Relaxed structures: AlBP2

In AlBP2, every Al atom was replaced by Sc, In or Sb. Each began in the structure of AlBP2, and the atoms and the lattice relaxed within its symmetry.

ScBP2 (P3m1), unstable to distortion according to a learned potential, relaxed in PBE+D3(BJ) (VASP):
{"group": "P3m1", "cell": {"a": 3.286, "c": 17.97}, "sites": [["B", "1a", 0, 0, 0.2896], ["B", "1a", 0, 0, 0.7839], ["B", "1a", 0, 0, 0.8802], ["P", "1b", "1/3", "2/3", 0.2316], ["P", "1b", "1/3", "2/3", 0.5449], ["P", "1b", "1/3", "2/3", 0.9159], ["P", "1c", "2/3", "1/3", 0.0306], ["P", "1c", "2/3", "1/3", 0.352], ["P", "1c", "2/3", "1/3", 0.7461], ["Sc", "1a", 0, 0, 0.1359], ["Sc", "1a", 0, 0, 0.448], ["Sc", "1a", 0, 0, 0.6412]]}

ScBP2 (P3m1), held on the lattice of AlBP2, relaxed in PBE+D3(BJ) (VASP):
{"group": "P3m1", "cell": {"a": 3.263, "c": 18.229}, "sites": [["B", "1a", 0, 0, 0.2892], ["B", "1a", 0, 0, 0.7841], ["B", "1a", 0, 0, 0.8797], ["P", "1b", "1/3", "2/3", 0.232], ["P", "1b", "1/3", "2/3", 0.5449], ["P", "1b", "1/3", "2/3", 0.9149], ["P", "1c", "2/3", "1/3", 0.031], ["P", "1c", "2/3", "1/3", 0.3519], ["P", "1c", "2/3", "1/3", 0.7465], ["Sc", "1a", 0, 0, 0.1362], ["Sc", "1a", 0, 0, 0.4477], ["Sc", "1a", 0, 0, 0.6418]]}
